Relaxed structures: CoPtNiAl3

In CoPtNiAl3, one Pt atom in 4 was replaced by Pd, Ir or Au. All runs used one cell of 24 atoms, in which the atoms and the lattice relaxed.

CoPtNiAl3 (C2/m), spin-polarized, relaxed in PBE:
{"group": "C2/m", "cell": {"a": 8.162, "b": 6.239, "c": 6.445, "beta": 109.12}, "sites": [["Al", "4g", 0, 0.2518, 0], ["Al", "8j", 0.1628, 0.2519, 0.6507], ["Co", "4i", 0.0822, 0.5, 0.3335], ["Ni", "4i", 0.0851, 0, 0.3277], ["Pt", "4i", 0.2494, 0, 0.9931]]}

Pd substituting for Pt in CoPtNiAl3 (C2/m), 1 in 4, spin-polarized, relaxed in PBE:
24
Lattice="0 -6.0533 0 2.034 3.0267 6.1701 -8.2759 0 0.0466" pbc="T T T"
Al -4.145 -4.557 0.025
Al -4.145 -1.496 0.025
Pt -6.219 -3.027 0.077
Pt -2.084 0 0.055
Ni -4.111 -3.027 2.034
Co -0.026 -3.027 2.048
Ni 0.013 0 2.013
Co -4.151 0 2.089
Al -6.216 -4.547 2.2
Al -2.079 -4.533 2.179
Al -6.216 -1.507 2.2
Al -2.079 -1.52 2.179
Al -4.159 -1.516 4.043
Al -0.024 -1.519 4.012
Al -4.159 1.516 4.043
Al -0.024 1.519 4.012
Co -2.074 -3.027 4.136
Ni -6.276 -3.027 4.2
Co -6.212 0 4.16
Ni -2.123 0 4.185
Pt -0.024 0 6.136
Pd -4.164 -3.027 6.168
Al -6.241 -1.507 6.214
Al -6.241 1.507 6.214

Ir substituting for Pt in CoPtNiAl3 (C2/m), 1 in 4, spin-polarized, relaxed in PBE:
24
Lattice="0 -5.9075 0 2.0343 2.9537 6.2236 -8.3631 0 0.0754" pbc="T T T"
Al -4.193 -4.454 0.039
Al -4.193 -1.454 0.039
Pt -6.288 -2.954 0.093
Pt -2.104 0 0.066
Ni 0.032 0 2.014
Ni -4.152 -2.954 2.052
Co -0.035 -2.954 2.085
Co -4.214 0 2.125
Al -6.284 -4.448 2.236
Al -2.109 -4.429 2.214
Al -6.284 -1.459 2.236
Al -2.109 -1.479 2.214
Al -4.222 -1.493 4.098
Al -0.038 -1.477 4.05
Al -4.222 1.493 4.098
Al -0.038 1.477 4.05
Co -2.117 -2.954 4.197
Co -6.308 0 4.234
Ni -2.167 0 4.227
Ni -6.34 -2.954 4.261
Ir -4.232 -2.954 6.244
Pt -0.047 0 6.198
Al -6.323 -1.479 6.297
Al -6.323 1.479 6.297

Au substituting for Pt in CoPtNiAl3 (C2/m), 1 in 4, spin-polarized, relaxed in PBE:
24
Lattice="0 -6.1756 0 2.024 3.0878 6.138 -8.2483 0 0.0507" pbc="T T T"
Al -0.02 -4.599 0.005
Al -0.02 -1.577 0.005
Pt -6.194 -3.088 0.08
Pt -2.074 0 0.06
Ni -4.102 -3.088 2.039
Co -0.026 -3.088 2.035
Co -4.148 0 2.049
Ni 0.008 0 2.018
Al -6.206 -4.605 2.22
Al -2.073 -4.623 2.164
Al -6.206 -1.57 2.22
Al -2.073 -1.553 2.164
Al -0.03 -1.558 3.997
Al -4.143 -1.506 3.995
Al -4.143 1.506 3.995
Al -0.03 1.558 3.997
Co -2.077 -3.088 4.111
Co -6.196 0 4.131
Ni -6.26 -3.088 4.213
Ni -2.113 0 4.162
Au -4.144 -3.088 6.133
Pt -0.025 0 6.1
Al -2.075 -1.53 6.161
Al -2.075 1.53 6.161
